Relaxed structures: Zn2Mg2SeTe3

A uniaxial stress strained Zn2Mg2SeTe3 along [11-20]. Positive strain is tensile. Indices refer to the conventional cell of the ordered crystal (R3m). The atoms and the rest of the lattice relaxed, so that the only stress is the imposed one.

Zn2Mg2SeTe3 (R3m), relaxed in HSE06 (our DFT code):
{"group": "R3m", "cell": {"a": 4.366, "c": 42.953}, "sites": [["Mg", "3a", 0, 0, 0.2562], ["Mg", "3a", 0, 0, 0.4994], ["Se", "3a", 0, 0, 0.94], ["Te", "3a", 0, 0, 0.191], ["Te", "3a", 0, 0, 0.4341], ["Te", "3a", 0, 0, 0.6849], ["Zn", "3a", 0, 0, 0.7468], ["Zn", "3a", 0, 0, 0.9977]]}

Zn2Mg2SeTe3 (R3m), relaxed in AM05 (SIESTA):
{"group": "R3m", "cell": {"a": 4.352, "c": 42.709}, "sites": [["Mg", "3a", 0, 0, 0.5013], ["Mg", "3a", 0, 0, 0.7433], ["Se", "3a", 0, 0, 0.0592], ["Te", "3a", 0, 0, 0.315], ["Te", "3a", 0, 0, 0.567], ["Te", "3a", 0, 0, 0.809], ["Zn", "3a", 0, 0, 0.0019], ["Zn", "3a", 0, 0, 0.2532]]}

Zn2Mg2SeTe3 (R3m), -2% uniaxial strain along [11-20], relaxed in HSE06 (our DFT code):
{"group": "Cm", "cell": {"a": 7.619, "b": 4.278, "c": 14.572, "beta": 99.43}, "sites": [["Mg", "2a", 0.255, 0, 0.7681], ["Mg", "2a", 0.4971, 0, 0.4976], ["Se", "2a", 0.4415, 0.5, 0.8204], ["Te", "2a", 0.1865, 0.5, 0.0551], ["Te", "2a", 0.1916, 0, 0.5735], ["Te", "2a", 0.4354, 0, 0.3027], ["Zn", "2a", 0.2458, 0.5, 0.24], ["Zn", "2a", 0.497, 0.5, 0.9927]]}

Zn2Mg2SeTe3 (R3m), -2% uniaxial strain along [11-20], relaxed in PBEsol (our DFT code):
{"group": "Cm", "cell": {"a": 7.553, "b": 4.24, "c": 14.474, "beta": 99.4}, "sites": [["Mg", "2a", 0.255, 0, 0.7692], ["Mg", "2a", 0.4966, 0, 0.496], ["Se", "2a", 0.442, 0.5, 0.8224], ["Te", "2a", 0.1867, 0.5, 0.0551], ["Te", "2a", 0.192, 0, 0.5742], ["Te", "2a", 0.4349, 0, 0.3005], ["Zn", "2a", 0.2455, 0.5, 0.2388], ["Zn", "2a", 0.4974, 0.5, 0.9938]]}

Zn2Mg2SeTe3 (R3m), -2% uniaxial strain along [11-20], relaxed in r2SCAN (our DFT code):
{"group": "Cm", "cell": {"a": 7.598, "b": 4.266, "c": 14.538, "beta": 99.41}, "sites": [["Mg", "2a", 0.2552, 0, 0.7688], ["Mg", "2a", 0.4969, 0, 0.4971], ["Se", "2a", 0.4417, 0.5, 0.8213], ["Te", "2a", 0.1866, 0.5, 0.055], ["Te", "2a", 0.1917, 0, 0.5737], ["Te", "2a", 0.435, 0, 0.3016], ["Zn", "2a", 0.2456, 0.5, 0.2393], ["Zn", "2a", 0.4973, 0.5, 0.9932]]}

Zn2Mg2SeTe3 (R3m), -2% uniaxial strain along [11-20], relaxed in AM05 (SIESTA):
{"group": "Cm", "cell": {"a": 7.596, "b": 4.265, "c": 14.497, "beta": 99.45}, "sites": [["Mg", "2a", 0.2542, 0, 0.7695], ["Mg", "2a", 0.4968, 0, 0.4955], ["Se", "2a", 0.4413, 0.5, 0.8228], ["Te", "2a", 0.1867, 0.5, 0.0554], ["Te", "2a", 0.1921, 0, 0.5736], ["Te", "2a", 0.4351, 0, 0.2994], ["Zn", "2a", 0.2463, 0.5, 0.2399], ["Zn", "2a", 0.4974, 0.5, 0.994]]}

Zn2Mg2SeTe3 (R3m), -1% uniaxial strain along [11-20], relaxed in HSE06 (our DFT code):
{"group": "Cm", "cell": {"a": 7.591, "b": 4.322, "c": 14.555, "beta": 99.7}, "sites": [["Mg", "2a", 0.2556, 0, 0.7683], ["Mg", "2a", 0.4982, 0, 0.4979], ["Se", "2a", 0.4407, 0.5, 0.8202], ["Te", "2a", 0.1857, 0.5, 0.0549], ["Te", "2a", 0.1913, 0, 0.5732], ["Te", "2a", 0.4348, 0, 0.3025], ["Zn", "2a", 0.2464, 0.5, 0.2403], ["Zn", "2a", 0.4974, 0.5, 0.9929]]}

Zn2Mg2SeTe3 (R3m), -1% uniaxial strain along [11-20], relaxed in PBEsol (our DFT code):
{"group": "Cm", "cell": {"a": 7.524, "b": 4.283, "c": 14.456, "beta": 99.67}, "sites": [["Mg", "2a", 0.2558, 0, 0.7695], ["Mg", "2a", 0.4977, 0, 0.4963], ["Se", "2a", 0.4413, 0.5, 0.8221], ["Te", "2a", 0.1858, 0.5, 0.0549], ["Te", "2a", 0.1916, 0, 0.5739], ["Te", "2a", 0.4341, 0, 0.3003], ["Zn", "2a", 0.246, 0.5, 0.2391], ["Zn", "2a", 0.4977, 0.5, 0.994]]}

Zn2Mg2SeTe3 (R3m), -1% uniaxial strain along [11-20], relaxed in r2SCAN (our DFT code):
{"group": "Cm", "cell": {"a": 7.569, "b": 4.31, "c": 14.522, "beta": 99.69}, "sites": [["Mg", "2a", 0.2558, 0, 0.769], ["Mg", "2a", 0.498, 0, 0.4973], ["Se", "2a", 0.441, 0.5, 0.8211], ["Te", "2a", 0.1857, 0.5, 0.0547], ["Te", "2a", 0.1914, 0, 0.5735], ["Te", "2a", 0.4344, 0, 0.3015], ["Zn", "2a", 0.2461, 0.5, 0.2396], ["Zn", "2a", 0.4976, 0.5, 0.9933]]}

Zn2Mg2SeTe3 (R3m), -1% uniaxial strain along [11-20], relaxed in AM05 (SIESTA):
{"group": "Cm", "cell": {"a": 7.567, "b": 4.308, "c": 14.476, "beta": 99.72}, "sites": [["Mg", "2a", 0.2556, 0, 0.7697], ["Mg", "2a", 0.4979, 0, 0.4957], ["Se", "2a", 0.4411, 0.5, 0.8225], ["Te", "2a", 0.1857, 0.5, 0.0552], ["Te", "2a", 0.1917, 0, 0.5733], ["Te", "2a", 0.4339, 0, 0.2992], ["Zn", "2a", 0.2465, 0.5, 0.2402], ["Zn", "2a", 0.4976, 0.5, 0.9942]]}

Zn2Mg2SeTe3 (R3m), +1% uniaxial strain along [11-20], relaxed in HSE06 (our DFT code):
{"group": "Cm", "cell": {"a": 7.532, "b": 4.409, "c": 14.521, "beta": 100.28}, "sites": [["Mg", "2a", 0.0006, 0.5, 0.4984], ["Mg", "2a", 0.2567, 0, 0.7687], ["Se", "2a", 0.4392, 0.5, 0.8196], ["Te", "2a", 0.184, 0.5, 0.0544], ["Te", "2a", 0.1907, 0, 0.5727], ["Te", "2a", 0.4335, 0, 0.3022], ["Zn", "2a", 0.2473, 0.5, 0.2407], ["Zn", "2a", 0.4979, 0.5, 0.9931]]}

Zn2Mg2SeTe3 (R3m), +1% uniaxial strain along [11-20], relaxed in PBEsol (our DFT code):
{"group": "Cm", "cell": {"a": 7.463, "b": 4.37, "c": 14.421, "beta": 100.27}, "sites": [["Mg", "2a", 0.0001, 0.5, 0.4969], ["Mg", "2a", 0.2573, 0, 0.7699], ["Se", "2a", 0.4399, 0.5, 0.8215], ["Te", "2a", 0.184, 0.5, 0.0544], ["Te", "2a", 0.1909, 0, 0.5734], ["Te", "2a", 0.4326, 0, 0.3], ["Zn", "2a", 0.2469, 0.5, 0.2396], ["Zn", "2a", 0.4983, 0.5, 0.9942]]}

Zn2Mg2SeTe3 (R3m), +1% uniaxial strain along [11-20], relaxed in r2SCAN (our DFT code):
{"group": "Cm", "cell": {"a": 7.51, "b": 4.397, "c": 14.49, "beta": 100.28}, "sites": [["Mg", "2a", 0.0005, 0.5, 0.4979], ["Mg", "2a", 0.257, 0, 0.7694], ["Se", "2a", 0.4395, 0.5, 0.8205], ["Te", "2a", 0.184, 0.5, 0.0543], ["Te", "2a", 0.1908, 0, 0.573], ["Te", "2a", 0.4331, 0, 0.3012], ["Zn", "2a", 0.247, 0.5, 0.2401], ["Zn", "2a", 0.498, 0.5, 0.9936]]}

Zn2Mg2SeTe3 (R3m), +1% uniaxial strain along [11-20], relaxed in AM05 (SIESTA):
{"group": "Cm", "cell": {"a": 7.507, "b": 4.395, "c": 14.437, "beta": 100.3}, "sites": [["Mg", "2a", 0.258, 0, 0.7702], ["Mg", "2a", 0.4994, 0, 0.4963], ["Se", "2a", 0.4406, 0.5, 0.822], ["Te", "2a", 0.1842, 0.5, 0.0548], ["Te", "2a", 0.1902, 0, 0.5727], ["Te", "2a", 0.432, 0, 0.2988], ["Zn", "2a", 0.2471, 0.5, 0.2408], ["Zn", "2a", 0.4984, 0.5, 0.9945]]}

Zn2Mg2SeTe3 (R3m), +2% uniaxial strain along [11-20], relaxed in HSE06 (our DFT code):
{"group": "Cm", "cell": {"a": 7.502, "b": 4.453, "c": 14.505, "beta": 100.58}, "sites": [["Mg", "2a", 0.2427, 0.5, 0.2311], ["Mg", "2a", 0.4981, 0, 0.5013], ["Se", "2a", 0.0615, 0, 0.1806], ["Te", "2a", 0.0671, 0.5, 0.6979], ["Te", "2a", 0.3095, 0.5, 0.4275], ["Te", "2a", 0.3168, 0, 0.9458], ["Zn", "2a", 0.0019, 0, 0.0068], ["Zn", "2a", 0.2523, 0, 0.759]]}

Zn2Mg2SeTe3 (R3m), +2% uniaxial strain along [11-20], relaxed in PBEsol (our DFT code):
{"group": "Cm", "cell": {"a": 7.431, "b": 4.413, "c": 14.403, "beta": 100.59}, "sites": [["Mg", "2a", 0.0014, 0.5, 0.4972], ["Mg", "2a", 0.2581, 0, 0.7701], ["Se", "2a", 0.4392, 0.5, 0.8212], ["Te", "2a", 0.1831, 0.5, 0.0542], ["Te", "2a", 0.1906, 0, 0.5732], ["Te", "2a", 0.4319, 0, 0.2998], ["Zn", "2a", 0.2472, 0.5, 0.2399], ["Zn", "2a", 0.4985, 0.5, 0.9943]]}

Zn2Mg2SeTe3 (R3m), +2% uniaxial strain along [11-20], relaxed in r2SCAN (our DFT code):
{"group": "Cm", "cell": {"a": 7.479, "b": 4.44, "c": 14.475, "beta": 100.6}, "sites": [["Mg", "2a", 0.0018, 0.5, 0.4982], ["Mg", "2a", 0.2576, 0, 0.7696], ["Se", "2a", 0.4388, 0.5, 0.8203], ["Te", "2a", 0.1831, 0.5, 0.0541], ["Te", "2a", 0.1906, 0, 0.5728], ["Te", "2a", 0.4325, 0, 0.3011], ["Zn", "2a", 0.2474, 0.5, 0.2403], ["Zn", "2a", 0.4982, 0.5, 0.9937]]}

Zn2Mg2SeTe3 (R3m), +2% uniaxial strain along [11-20], relaxed in AM05 (SIESTA):
{"group": "Cm", "cell": {"a": 7.475, "b": 4.439, "c": 14.418, "beta": 100.62}, "sites": [["Mg", "2a", 0.2412, 0.5, 0.2296], ["Mg", "2a", 0.4995, 0, 0.5035], ["Se", "2a", 0.0601, 0, 0.1783], ["Te", "2a", 0.069, 0.5, 0.7014], ["Te", "2a", 0.3102, 0.5, 0.4276], ["Te", "2a", 0.3164, 0, 0.9454], ["Zn", "2a", 0.001, 0, 0.0054], ["Zn", "2a", 0.2526, 0, 0.7589]]}

Zn2Mg2SeTe3 (R3m), +2% uniaxial strain along [11-20], other dimensions held, relaxed in HSE06 (our DFT code):
{"group": "Cm", "cell": {"a": 7.562, "b": 4.453, "c": 14.538, "beta": 99.98}, "sites": [["Mg", "2a", 0.2416, 0.5, 0.2312], ["Mg", "2a", 0.4985, 0, 0.5012], ["Se", "2a", 0.0601, 0, 0.1804], ["Te", "2a", 0.0681, 0.5, 0.698], ["Te", "2a", 0.31, 0.5, 0.4276], ["Te", "2a", 0.3166, 0, 0.9457], ["Zn", "2a", 0.0017, 0, 0.0067], ["Zn", "2a", 0.2533, 0, 0.7591]]}

Zn2Mg2SeTe3 (R3m), +2% uniaxial strain along [11-20], other dimensions held, relaxed in PBEsol (our DFT code):
{"group": "Cm", "cell": {"a": 7.494, "b": 4.413, "c": 14.438, "beta": 99.96}, "sites": [["Mg", "2a", 0.2407, 0.5, 0.2299], ["Mg", "2a", 0.4991, 0, 0.5027], ["Se", "2a", 0.0592, 0, 0.1786], ["Te", "2a", 0.0694, 0.5, 0.7002], ["Te", "2a", 0.31, 0.5, 0.4269], ["Te", "2a", 0.3165, 0, 0.9457], ["Zn", "2a", 0.0011, 0, 0.0056], ["Zn", "2a", 0.254, 0, 0.7602]]}

Zn2Mg2SeTe3 (R3m), +2% uniaxial strain along [11-20], other dimensions held, relaxed in r2SCAN (our DFT code):
{"group": "Cm", "cell": {"a": 7.54, "b": 4.44, "c": 14.506, "beta": 99.98}, "sites": [["Mg", "2a", 0.2412, 0.5, 0.2305], ["Mg", "2a", 0.4987, 0, 0.5018], ["Se", "2a", 0.0597, 0, 0.1795], ["Te", "2a", 0.0686, 0.5, 0.699], ["Te", "2a", 0.31, 0.5, 0.4274], ["Te", "2a", 0.3166, 0, 0.9458], ["Zn", "2a", 0.0015, 0, 0.0063], ["Zn", "2a", 0.2537, 0, 0.7598]]}

Zn2Mg2SeTe3 (R3m), +2% uniaxial strain along [11-20], other dimensions held, relaxed in AM05 (SIESTA):
{"group": "Cm", "cell": {"a": 7.538, "b": 4.439, "c": 14.457, "beta": 100.01}, "sites": [["Mg", "2a", 0.2402, 0.5, 0.2297], ["Mg", "2a", 0.4993, 0, 0.5035], ["Se", "2a", 0.0586, 0, 0.1779], ["Te", "2a", 0.0704, 0.5, 0.7015], ["Te", "2a", 0.3101, 0.5, 0.4277], ["Te", "2a", 0.3163, 0, 0.9454], ["Zn", "2a", 0.0009, 0, 0.0053], ["Zn", "2a", 0.2542, 0, 0.7591]]}
